Relaxed structures: K3NaFe2O8

In K3NaFe2O8, one Fe atom in 4 was replaced by Mn or Os. All runs used one cell of 28 atoms, in which the atoms and the lattice relaxed.

K3NaFe2O8 (P-3m1), spin-polarized, relaxed in PBEsol:
{"group": "P-3m1", "cell": {"a": 5.774, "c": 7.486}, "sites": [["Fe", "2d", "1/3", "2/3", 0.7777], ["K", "1a", 0, 0, 0], ["K", "2d", "1/3", "2/3", 0.3387], ["Na", "1b", 0, 0, 0.5], ["O", "2d", "1/3", "2/3", 0.9936], ["O", "6i", 0.1796, 0.3593, 0.6976]]}

K3NaFe2O8 (P-3m1), spin-polarized, relaxed in r2SCAN+rVV10:
{"group": "P-3m1", "cell": {"a": 5.714, "c": 7.424}, "sites": [["Fe", "2d", "1/3", "2/3", 0.7798], ["K", "1a", 0, 0, 0], ["K", "2d", "1/3", "2/3", 0.3439], ["Na", "1b", 0, 0, 0.5], ["O", "2d", "1/3", "2/3", 0.997], ["O", "6i", 0.1787, 0.3574, 0.6984]]}

Mn substituting for Fe in K3NaFe2O8 (P-3m1), 1 in 4, spin-polarized, relaxed in r2SCAN:
28
Lattice="5.7709 0 0 -2.8854 4.9977 0 0 0 14.9713" pbc="T T T"
K 0 0 0.002
O 2.885 1.666 0.055
Fe 2.885 1.666 1.668
O 1.558 0.9 2.269
O 4.212 0.9 2.269
O 2.885 3.198 2.269
K 0 3.332 2.534
Na 0 0 3.756
K 2.885 1.666 4.932
O 0 1.796 5.227
O -1.33 4.099 5.227
O 1.33 4.099 5.227
Mn 0 3.332 5.819
O 0 3.332 7.432
K 0 0 7.486
O 2.885 1.666 7.537
Fe 2.885 1.666 9.15
O 1.558 0.9 9.75
O 4.213 0.9 9.75
O 2.885 3.198 9.75
K 0 3.332 10.032
Na 0 0 11.224
K 2.885 1.666 12.422
O 0 1.799 12.703
O -1.328 4.098 12.703
O 1.328 4.098 12.703
Fe 0 3.332 13.301
O 0 3.332 14.913

Mn substituting for Fe in K3NaFe2O8 (P-3m1), 1 in 4, spin-polarized, relaxed in PBEsol:
28
Lattice="5.7764 0 0 -2.8882 5.0025 0 0 0 14.9794" pbc="T T T"
K 0 0 0.002
O 2.888 1.668 0.051
Fe 2.888 1.668 1.669
O 1.557 0.899 2.271
O 4.219 0.899 2.271
O 2.888 3.204 2.271
K 0 3.335 2.52
Na 0 0 3.761
K 2.888 1.668 4.945
O 0 1.796 5.234
O -1.332 4.104 5.234
O 1.332 4.104 5.234
Mn 0 3.335 5.825
O 0 3.335 7.44
K 0 0 7.492
O 2.888 1.668 7.534
Fe 2.888 1.668 9.152
O 1.557 0.899 9.752
O 4.22 0.899 9.752
O 2.888 3.205 9.752
K 0 3.335 10.023
Na 0 0 11.228
K 2.888 1.668 12.441
O 0 1.797 12.711
O -1.332 4.104 12.711
O 1.332 4.104 12.711
Fe 0 3.335 13.309
O 0 3.335 14.926

Mn substituting for Fe in K3NaFe2O8 (P-3m1), 1 in 4, spin-polarized, relaxed in r2SCAN+rVV10:
28
Lattice="5.7145 0 0 -2.8573 4.9489 0 0 0 14.8638" pbc="T T T"
K 0 0 0.002
O 2.857 1.65 0.024
Fe 2.857 1.65 1.637
O 1.533 0.885 2.245
O 4.182 0.885 2.245
O 2.857 3.179 2.245
K 0 3.299 2.541
Na 0 0 3.729
K 2.857 1.65 4.868
O 0 1.766 5.201
O -1.328 4.066 5.201
O 1.328 4.066 5.201
Mn 0 3.299 5.798
K 0 0 7.429
O 0 3.299 7.411
O 2.857 1.65 7.451
Fe 2.857 1.65 9.064
O 1.532 0.885 9.669
O 4.182 0.885 9.669
O 2.857 3.179 9.669
K 0 3.299 9.987
Na 0 0 11.144
K 2.857 1.65 12.311
O 0 1.769 12.62
O -1.325 4.065 12.62
O 1.325 4.065 12.62
Fe 0 3.299 13.224
O 0 3.299 14.837

Os substituting for Fe in K3NaFe2O8 (P-3m1), 1 in 4, spin-polarized, relaxed in r2SCAN:
28
Lattice="5.8173 0 0 -2.9087 5.0379 0 0 0 15.067" pbc="T T T"
O 2.909 1.679 0.034
Fe 2.909 1.679 1.649
O 1.581 0.913 2.258
O 4.237 0.913 2.258
O 2.909 3.213 2.258
K 0 3.359 2.491
Na 0 0 3.708
K 2.909 1.679 4.881
O 0 1.725 5.228
O -1.415 4.176 5.228
O 1.415 4.176 5.228
Os 0 3.359 5.964
K 0 0 7.614
O 2.909 1.679 7.573
O 0 3.359 7.714
Fe 2.909 1.679 9.2
O 1.58 0.912 9.804
O 4.237 0.912 9.804
O 2.909 3.213 9.804
K 0 3.359 10.222
Na 0 0 11.296
K 2.909 1.679 12.5
O 0 1.823 12.778
O -1.33 4.126 12.778
O 1.33 4.126 12.778
Fe 0 3.359 13.381
K 0 0 15.046
O 0 3.359 14.993

Os substituting for Fe in K3NaFe2O8 (P-3m1), 1 in 4, spin-polarized, relaxed in PBEsol:
28
Lattice="5.8124 0 0 -2.9062 5.0337 0 0 0 15.0922" pbc="T T T"
O 2.906 1.678 0.051
Fe 2.906 1.678 1.67
O 1.575 0.909 2.289
O 4.238 0.909 2.289
O 2.906 3.215 2.289
K 0 3.356 2.422
Na 0 0 3.694
K 2.906 1.678 4.883
O 0 1.72 5.273
O -1.417 4.174 5.273
O 1.417 4.174 5.273
Os 0 3.356 5.986
O 2.906 1.678 7.55
K 0 0 7.7
O 0 3.356 7.728
Fe 2.906 1.678 9.189
O 1.573 0.908 9.794
O 4.239 0.908 9.794
O 2.906 3.217 9.794
K 0 3.356 10.249
Na 0 0 11.308
K 2.906 1.678 12.541
O 0 1.816 12.783
O -1.333 4.126 12.783
O 1.333 4.126 12.783
Fe 0 3.356 13.389
O 0 3.356 15.007
K 0 0 15.053

Os substituting for Fe in K3NaFe2O8 (P-3m1), 1 in 4, spin-polarized, relaxed in r2SCAN+rVV10:
28
Lattice="5.7556 0 0 -2.8778 4.9845 0 0 0 14.954" pbc="T T T"
O 2.878 1.662 0.001
Fe 2.878 1.662 1.616
O 1.552 0.896 2.231
O 4.203 0.896 2.231
O 2.878 3.192 2.231
K 0 3.323 2.506
Na 0 0 3.674
K 2.878 1.662 4.822
O 0 1.695 5.193
O -1.41 4.137 5.193
O 1.41 4.137 5.193
Os 0 3.323 5.941
K 0 0 7.549
O 2.878 1.662 7.482
O 0 3.323 7.689
Fe 2.878 1.662 9.112
O 1.551 0.895 9.721
O 4.205 0.895 9.721
O 2.878 3.194 9.721
K 0 3.323 10.174
Na 0 0 11.211
K 2.878 1.662 12.381
O 0 1.79 12.695
O -1.328 4.09 12.695
O 1.328 4.09 12.695
Fe 0 3.323 13.304
K 0 0 14.933
O 0 3.323 14.916
